Relaxed structures: Ti2GaN

In Ti2GaN, every Ga atom was replaced by Sc, Fe or In. Each began in the structure of Ti2GaN, and the atoms and the lattice relaxed within its symmetry.

Ti2GaN (R-3m), relaxed in PBEsol (our DFT code):
{"group": "R-3m", "cell": {"a": 2.973, "c": 19.902}, "sites": [["Ga", "3a", 0, 0, 0], ["N", "3b", 0, 0, 0.5], ["Ti", "6c", 0, 0, 0.2242]]}

Ti2GaN (R-3m), relaxed in N12 (VASP):
{"group": "R-3m", "cell": {"a": 2.969, "c": 19.851}, "sites": [["Ga", "3a", 0, 0, 0], ["N", "3b", 0, 0, 0.5], ["Ti", "6c", 0, 0, 0.224]]}

Ti2GaN (R-3m), relaxed in optB88-vdW (VASP):
{"group": "R-3m", "cell": {"a": 3.01, "c": 20.003}, "sites": [["Ga", "3a", 0, 0, 0], ["N", "3b", 0, 0, 0.5], ["Ti", "6c", 0, 0, 0.2245]]}

Ti2GaN (R-3m), relaxed in r2SCAN+rVV10 (our DFT code):
{"group": "R-3m", "cell": {"a": 2.985, "c": 19.956}, "sites": [["Ga", "3a", 0, 0, 0], ["N", "3b", 0, 0, 0.5], ["Ti", "6c", 0, 0, 0.2246]]}

Ti2GaN (R-3m), relaxed in HSE06 (our DFT code):
{"group": "R-3m", "cell": {"a": 2.972, "c": 20.067}, "sites": [["Ga", "3a", 0, 0, 0], ["N", "3b", 0, 0, 0.5], ["Ti", "6c", 0, 0, 0.2241]]}

Ti2GaN (R-3m), relaxed in LDA (SIESTA):
{"group": "R-3m", "cell": {"a": 2.954, "c": 19.746}, "sites": [["Ga", "3a", 0, 0, 0], ["N", "3b", 0, 0, 0.5], ["Ti", "6c", 0, 0, 0.2245]]}

Ti2ScN (R-3m), relaxed in PBEsol (our DFT code):
{"group": "R-3m", "cell": {"a": 3.01, "c": 22.387}, "sites": [["N", "3b", 0, 0, 0.5], ["Sc", "3a", 0, 0, 0], ["Ti", "6c", 0, 0, 0.2176]]}

Ti2ScN (R-3m), relaxed in N12 (VASP):
{"group": "R-3m", "cell": {"a": 3.007, "c": 22.399}, "sites": [["N", "3b", 0, 0, 0.5], ["Sc", "3a", 0, 0, 0], ["Ti", "6c", 0, 0, 0.2172]]}

Ti2ScN (R-3m), relaxed in optB88-vdW (VASP):
{"group": "R-3m", "cell": {"a": 3.034, "c": 22.5}, "sites": [["N", "3b", 0, 0, 0.5], ["Sc", "3a", 0, 0, 0], ["Ti", "6c", 0, 0, 0.2184]]}

Ti2ScN (R-3m), relaxed in r2SCAN+rVV10 (our DFT code):
{"group": "R-3m", "cell": {"a": 3.029, "c": 22.513}, "sites": [["N", "3b", 0, 0, 0.5], ["Sc", "3a", 0, 0, 0], ["Ti", "6c", 0, 0, 0.2179]]}

Ti2ScN (R-3m), relaxed in HSE06 (our DFT code):
{"group": "R-3m", "cell": {"a": 3.027, "c": 22.475}, "sites": [["N", "3b", 0, 0, 0.5], ["Sc", "3a", 0, 0, 0], ["Ti", "6c", 0, 0, 0.2175]]}

Ti2FeN (R-3m), spin-polarized, relaxed in PBEsol (our DFT code):
{"group": "R-3m", "cell": {"a": 2.89, "c": 18.808}, "sites": [["Fe", "3a", 0, 0, 0], ["N", "3b", 0, 0, 0.5], ["Ti", "6c", 0, 0, 0.2319]]}

Ti2FeN (R-3m), spin-polarized, relaxed in N12 (VASP):
{"group": "R-3m", "cell": {"a": 2.895, "c": 18.547}, "sites": [["Fe", "3a", 0, 0, 0], ["N", "3b", 0, 0, 0.5], ["Ti", "6c", 0, 0, 0.2326]]}

Ti2FeN (R-3m), spin-polarized, relaxed in optB88-vdW (VASP):
{"group": "R-3m", "cell": {"a": 2.927, "c": 18.874}, "sites": [["Fe", "3a", 0, 0, 0], ["N", "3b", 0, 0, 0.5], ["Ti", "6c", 0, 0, 0.2326]]}

Ti2FeN (R-3m), spin-polarized, relaxed in r2SCAN+rVV10 (our DFT code):
{"group": "R-3m", "cell": {"a": 2.92, "c": 19.447}, "sites": [["Fe", "3a", 0, 0, 0], ["N", "3b", 0, 0, 0.5], ["Ti", "6c", 0, 0, 0.2295]]}

Ti2FeN (R-3m), spin-polarized, relaxed in HSE06 (our DFT code):
{"group": "R-3m", "cell": {"a": 2.942, "c": 19.746}, "sites": [["Fe", "3a", 0, 0, 0], ["N", "3b", 0, 0, 0.5], ["Ti", "6c", 0, 0, 0.2273]]}

Ti2FeN (R-3m), spin-polarized, relaxed in LDA (SIESTA):
{"group": "R-3m", "cell": {"a": 2.863, "c": 18.573}, "sites": [["Fe", "3a", 0, 0, 0], ["N", "3b", 0, 0, 0.5], ["Ti", "6c", 0, 0, 0.2327]]}

Ti2InN (R-3m), relaxed in r2SCAN (our DFT code):
{"group": "R-3m", "cell": {"a": 3.067, "c": 21.121}, "sites": [["In", "3a", 0, 0, 0], ["N", "3b", 0, 0, 0.5], ["Ti", "6c", 0, 0, 0.2196]]}

Ti2InN (R-3m), relaxed in PBEsol (our DFT code):
{"group": "R-3m", "cell": {"a": 3.068, "c": 20.765}, "sites": [["In", "3a", 0, 0, 0], ["N", "3b", 0, 0, 0.5], ["Ti", "6c", 0, 0, 0.2187]]}

Ti2InN (R-3m), relaxed in N12 (VASP):
{"group": "R-3m", "cell": {"a": 3.086, "c": 20.632}, "sites": [["In", "3a", 0, 0, 0], ["N", "3b", 0, 0, 0.5], ["Ti", "6c", 0, 0, 0.2173]]}

Ti2InN (R-3m), relaxed in optB88-vdW (VASP):
{"group": "R-3m", "cell": {"a": 3.123, "c": 20.764}, "sites": [["In", "3a", 0, 0, 0], ["N", "3b", 0, 0, 0.5], ["Ti", "6c", 0, 0, 0.2182]]}

Ti2InN (R-3m), relaxed in r2SCAN+rVV10 (our DFT code):
{"group": "R-3m", "cell": {"a": 3.056, "c": 21.075}, "sites": [["In", "3a", 0, 0, 0], ["N", "3b", 0, 0, 0.5], ["Ti", "6c", 0, 0, 0.2199]]}

Ti2InN (R-3m), relaxed in HSE06 (our DFT code):
{"group": "R-3m", "cell": {"a": 3.041, "c": 21.175}, "sites": [["In", "3a", 0, 0, 0], ["N", "3b", 0, 0, 0.5], ["Ti", "6c", 0, 0, 0.2195]]}

Ti2ScN (R-3m), held on the lattice of Ti2GaN, relaxed in r2SCAN (our DFT code):
{"group": "R-3m", "cell": {"a": 2.992, "c": 20.004}, "sites": [["N", "3b", 0, 0, 0.5], ["Sc", "3a", 0, 0, 0], ["Ti", "6c", 0, 0, 0.2213]]}

Ti2ScN (R-3m), held on the lattice of Ti2GaN, relaxed in PBEsol (our DFT code):
{"group": "R-3m", "cell": {"a": 2.973, "c": 19.902}, "sites": [["N", "3b", 0, 0, 0.5], ["Sc", "3a", 0, 0, 0], ["Ti", "6c", 0, 0, 0.2216]]}

Ti2ScN (R-3m), held on the lattice of Ti2GaN, relaxed in N12 (VASP):
{"group": "R-3m", "cell": {"a": 2.969, "c": 19.853}, "sites": [["N", "3b", 0, 0, 0.5], ["Sc", "3a", 0, 0, 0], ["Ti", "6c", 0, 0, 0.2214]]}

Ti2ScN (R-3m), held on the lattice of Ti2GaN, relaxed in optB88-vdW (VASP):
{"group": "R-3m", "cell": {"a": 3.01, "c": 20.002}, "sites": [["N", "3b", 0, 0, 0.5], ["Sc", "3a", 0, 0, 0], ["Ti", "6c", 0, 0, 0.222]]}

Ti2ScN (R-3m), held on the lattice of Ti2GaN, relaxed in r2SCAN+rVV10 (our DFT code):
{"group": "R-3m", "cell": {"a": 2.985, "c": 19.957}, "sites": [["N", "3b", 0, 0, 0.5], ["Sc", "3a", 0, 0, 0], ["Ti", "6c", 0, 0, 0.2215]]}

Ti2ScN (R-3m), held on the lattice of Ti2GaN, relaxed in HSE06 (our DFT code):
{"group": "R-3m", "cell": {"a": 2.972, "c": 20.073}, "sites": [["N", "3b", 0, 0, 0.5], ["Sc", "3a", 0, 0, 0], ["Ti", "6c", 0, 0, 0.2208]]}
